Relaxed structures: In3GaP2As2

In In3GaP2As2, one Ga atom in 4 was replaced by Si, Ge or Sn. All runs used one cell of 32 atoms, in which the atoms and the lattice relaxed.

In3GaP2As2 (P-4m2), relaxed in PBE (Quantum ESPRESSO):
{"group": "P-4m2", "cell": {"a": 4.208, "c": 11.921}, "sites": [["As", "2g", 0, 0.5, 0.8844], ["Ga", "1a", 0, 0, 0], ["In", "1d", 0, 0, 0.5], ["In", "2f", 0.5, 0.5, 0.2505], ["P", "2g", 0, 0.5, 0.3752]]}

Si substituting for Ga in In3GaP2As2 (P-4m2), 1 in 4, relaxed in PBE (Quantum ESPRESSO):
{"group": "I-4m2", "cell": {"a": 8.44, "c": 23.737}, "sites": [["As", "8i", 0, 0.2439, 0.9443], ["As", "8i", 0, 0.2497, 0.442], ["Ga", "2b", 0, 0, 0.5], ["Ga", "4f", 0, 0.5, 0.0009], ["In", "2c", 0, 0.5, 0.25], ["In", "2d", 0, 0.5, 0.75], ["In", "4e", 0, 0, 0.2521], ["In", "16j", 0.2472, 0.2496, 0.125], ["P", "8i", 0, 0.2485, 0.1884], ["P", "8i", 0, 0.2527, 0.6863], ["Si", "2a", 0, 0, 0]]}

Ge substituting for Ga in In3GaP2As2 (P-4m2), 1 in 4, relaxed in PBE (Quantum ESPRESSO):
{"group": "I-4m2", "cell": {"a": 8.452, "c": 23.84}, "sites": [["As", "8i", 0, 0.2497, 0.4422], ["As", "8i", 0, 0.2538, 0.9417], ["Ga", "2b", 0, 0, 0.5], ["Ga", "4f", 0, 0.5, 0.0006], ["Ge", "2a", 0, 0, 0], ["In", "2c", 0, 0.5, 0.25], ["In", "2d", 0, 0.5, 0.75], ["In", "4e", 0, 0, 0.2497], ["In", "16j", 0.2487, 0.2497, 0.3744], ["P", "8i", 0, 0.2497, 0.688], ["P", "8i", 0, 0.2502, 0.1875]]}

Sn substituting for Ga in In3GaP2As2 (P-4m2), 1 in 4, relaxed in PBE (Quantum ESPRESSO):
{"group": "I-4m2", "cell": {"a": 8.492, "c": 23.936}, "sites": [["As", "8i", 0, 0.249, 0.4422], ["As", "8i", 0, 0.2645, 0.9382], ["Ga", "2b", 0, 0, 0.5], ["Ga", "4f", 0, 0.5, 0.0011], ["In", "2c", 0, 0.5, 0.25], ["In", "2d", 0, 0.5, 0.75], ["In", "4e", 0, 0, 0.2481], ["In", "16j", 0.2453, 0.2479, 0.3732], ["P", "8i", 0, 0.2478, 0.6893], ["P", "8i", 0, 0.2513, 0.1872], ["Sn", "2a", 0, 0, 0]]}
